Relaxed structures: Nb4InGaC2

One point defect at a time was put into Nb4InGaC2: Nb interstitial; Ar interstitial. The perfect cell has 32 atoms. Its lattice was held, and the atoms relaxed.

A neutral Nb interstitial in Nb4InGaC2 (P-6m2), 32-atom cell, relaxed in r2SCAN:
33
Lattice="6.3205 0 0 -3.1602 5.4737 0 0 0 13.9988" pbc="T T T"
In 0.062 0.015 0
In 3.225 0.036 0
In -1.511 2.765 0
In 1.644 2.765 0
Nb 0.061 1.836 2.37
Nb 3.228 1.846 2.388
Nb -1.519 4.598 2.379
Nb 1.645 4.603 2.38
C 0.046 3.66 3.539
C 1.654 0.917 3.578
C 4.802 0.937 3.578
C 3.236 3.71 3.562
Nb 1.639 2.767 4.698
Nb 0.066 0.064 4.835
Nb -1.518 2.767 4.769
Nb 0.069 5.465 4.83
Ga 4.678 1.024 6.999
Ga 2.277 1.394 6.999
Nb 0.134 2.746 6.999
Ga 2.235 4.159 6.999
Ga -1.641 4.51 6.999
Nb 0.066 0.064 9.163
Nb -1.518 2.767 9.23
Nb 0.069 5.465 9.169
Nb 1.639 2.767 9.301
C 1.654 0.917 10.421
C 4.802 0.937 10.421
C 3.236 3.71 10.436
C 0.046 3.66 10.46
Nb 0.061 1.836 11.629
Nb 3.228 1.846 11.611
Nb -1.519 4.598 11.62
Nb 1.645 4.603 11.618

A neutral Nb interstitial in Nb4InGaC2 (P-6m2), 32-atom cell, relaxed in PBEsol:
33
Lattice="6.2768 0 0 -3.1384 5.4359 0 0 0 13.9068" pbc="T T T"
In 0.055 0.019 0
In 3.196 0.035 0
In -1.505 2.745 0
In 1.627 2.747 0
Nb 0.054 1.826 2.357
Nb 3.201 1.835 2.371
Nb -1.514 4.564 2.361
Nb 1.627 4.57 2.363
C 0.037 3.637 3.52
C 3.208 3.682 3.539
C 1.638 0.91 3.552
C 4.763 0.932 3.555
Nb -1.517 2.748 4.748
Nb 1.623 2.747 4.666
Nb 0.06 0.061 4.792
Nb 0.063 5.43 4.784
Ga 4.681 0.978 6.953
Ga 2.312 1.419 6.953
Nb 0.14 2.728 6.953
Ga 2.27 4.094 6.953
Ga -1.597 4.515 6.953
Nb 0.06 0.061 9.115
Nb 0.063 5.43 9.123
Nb -1.517 2.748 9.159
Nb 1.623 2.747 9.241
C 1.638 0.91 10.355
C 4.763 0.932 10.352
C 0.037 3.637 10.387
C 3.208 3.682 10.368
Nb 0.054 1.826 11.55
Nb 3.201 1.835 11.536
Nb -1.514 4.564 11.546
Nb 1.627 4.57 11.543

A neutral Ar interstitial in Nb4InGaC2 (P-6m2), 32-atom cell, relaxed in r2SCAN:
33
Lattice="6.3205 0 0 -3.1602 5.4737 0 0 0 13.9988" pbc="T T T"
In 0.026 0.036 0
In 3.227 0.042 0
In -1.529 2.741 0
In 1.628 2.764 0
Nb -1.532 4.589 2.323
Nb 0.03 1.837 2.391
Nb 3.229 1.845 2.391
Nb 1.624 4.611 2.391
C 1.633 0.903 3.533
C 0.014 3.691 3.533
C 3.237 3.7 3.533
C 4.788 0.94 3.661
Nb 1.628 2.764 4.681
Nb -1.527 2.836 4.758
Nb -3.053 5.461 4.758
Nb -0.017 5.47 4.758
Ar 4.79 0.942 6.999
Ga 1.91 1.376 6.999
Ga 0.286 3.215 6.999
Ga 2.691 3.703 6.999
Ga -1.531 4.589 6.999
Nb -1.527 2.836 9.241
Nb -3.053 5.461 9.241
Nb -0.017 5.47 9.241
Nb 1.628 2.764 9.318
C 4.788 0.94 10.338
C 1.633 0.903 10.466
C 0.014 3.691 10.466
C 3.237 3.7 10.466
Nb 0.03 1.837 11.608
Nb 3.229 1.845 11.608
Nb 1.624 4.611 11.608
Nb -1.532 4.589 11.676

A neutral Ar interstitial in Nb4InGaC2 (P-6m2), 32-atom cell, relaxed in PBEsol:
33
Lattice="6.2768 0 0 -3.1384 5.4359 0 0 0 13.9068" pbc="T T T"
In 0.031 0.033 0
In 3.199 0.039 0
In -1.518 2.728 0
In 1.617 2.745 0
Nb -1.522 4.557 2.317
Nb 0.032 1.826 2.37
Nb 3.206 1.833 2.37
Nb 1.613 4.578 2.37
C 1.624 0.903 3.512
C 0.017 3.661 3.512
C 3.209 3.673 3.512
C 4.755 0.933 3.618
Nb 1.617 2.745 4.646
Nb -1.521 2.806 4.728
Nb -3.039 5.432 4.727
Nb -0.006 5.434 4.728
Ar 4.755 0.933 6.953
Ga 1.972 1.375 6.953
Ga 0.252 3.124 6.953
Ga 2.626 3.738 6.953
Ga -1.522 4.558 6.953
Nb -1.521 2.806 9.179
Nb -3.039 5.432 9.179
Nb -0.006 5.434 9.179
Nb 1.617 2.745 9.261
C 4.755 0.933 10.289
C 1.624 0.903 10.395
C 0.017 3.661 10.395
C 3.209 3.673 10.395
Nb 0.032 1.826 11.537
Nb 3.206 1.833 11.537
Nb 1.613 4.578 11.537
Nb -1.522 4.557 11.59
